Relaxed structures: ZnNi2O4

A uniaxial stress strained ZnNi2O4 along [100]. Positive strain is tensile. The atoms and the rest of the lattice relaxed, so that the only stress is the imposed one.

ZnNi2O4 (Imma), -0.75% uniaxial strain along [100], spin-polarized, relaxed in PBEsol (VASP):
{"group": "Imma", "cell": {"a": 5.674, "b": 5.699, "c": 8.392}, "sites": [["Ni", "4a", 0, 0, 0], ["Ni", "4c", 0.25, 0.25, 0.25], ["O", "8h", 0, 0.0259, 0.2364], ["O", "8i", 0.2241, 0.25, 0.0145], ["Zn", "4e", 0, 0.25, 0.6251]]}

ZnNi2O4 (Imma), -0.75% uniaxial strain along [100], spin-polarized, relaxed in PBE (SIESTA):
{"group": "Imma", "cell": {"a": 5.759, "b": 5.775, "c": 8.576}, "sites": [["Ni", "4a", 0, 0, 0], ["Ni", "4c", 0.25, 0.25, 0.25], ["O", "8h", 0, 0.0259, 0.2363], ["O", "8i", 0.2242, 0.25, 0.0147], ["Zn", "4e", 0, 0.25, 0.6249]]}

ZnNi2O4 (Imma), -1.5% uniaxial strain along [100], spin-polarized, relaxed in PBEsol (VASP):
{"group": "Imma", "cell": {"a": 5.631, "b": 5.759, "c": 8.36}, "sites": [["Ni", "4a", 0, 0, 0], ["Ni", "4c", 0.25, 0.25, 0.25], ["O", "8h", 0, 0.0261, 0.227], ["O", "8i", 0.2248, 0.25, 0.0062], ["Zn", "4e", 0, 0.25, 0.6352]]}

ZnNi2O4 (Imma), -1.5% uniaxial strain along [100], spin-polarized, relaxed in PBE (SIESTA):
{"group": "Imma", "cell": {"a": 5.716, "b": 5.867, "c": 8.492}, "sites": [["Ni", "4a", 0, 0, 0], ["Ni", "4c", 0.25, 0.25, 0.25], ["O", "8h", 0, 0.0259, 0.2258], ["O", "8i", 0.2246, 0.25, 0.0056], ["Zn", "4e", 0, 0.25, 0.6372]]}

ZnNi2O4 (Imma), -2.25% uniaxial strain along [100], spin-polarized, relaxed in PBEsol (VASP):
{"group": "Imma", "cell": {"a": 5.588, "b": 5.758, "c": 8.408}, "sites": [["Ni", "4a", 0, 0, 0], ["Ni", "4c", 0.25, 0.25, 0.25], ["O", "8h", 0, 0.0253, 0.2261], ["O", "8i", 0.2258, 0.25, 0.0067], ["Zn", "4e", 0, 0.25, 0.636]]}

ZnNi2O4 (Imma), -2.25% uniaxial strain along [100], spin-polarized, relaxed in PBE (SIESTA):
{"group": "Imma", "cell": {"a": 5.672, "b": 5.867, "c": 8.538}, "sites": [["Ni", "4a", 0, 0, 0], ["Ni", "4c", 0.25, 0.25, 0.25], ["O", "8h", 0, 0.025, 0.2249], ["O", "8i", 0.2257, 0.25, 0.0062], ["Zn", "4e", 0, 0.25, 0.6379]]}

ZnNi2O4 (Imma), -2.25% uniaxial strain along [100], other dimensions held, spin-polarized, relaxed in PBEsol (VASP):
{"group": "Imma", "cell": {"a": 5.588, "b": 5.763, "c": 8.258}, "sites": [["Ni", "4a", 0, 0, 0], ["Ni", "4d", 0.25, 0.25, 0.75], ["O", "8h", 0, 0.0258, 0.772], ["O", "8i", 0.225, 0.25, 0.9939], ["Zn", "4e", 0, 0.25, 0.3641]]}

ZnNi2O4 (Imma), -2.25% uniaxial strain along [100], other dimensions held, spin-polarized, relaxed in PBE (SIESTA):
{"group": "Imma", "cell": {"a": 5.672, "b": 5.866, "c": 8.401}, "sites": [["Ni", "4a", 0, 0, 0], ["Ni", "4d", 0.25, 0.25, 0.75], ["O", "8h", 0, 0.0259, 0.7735], ["O", "8i", 0.2249, 0.25, 0.9948], ["Zn", "4e", 0, 0.25, 0.362]]}
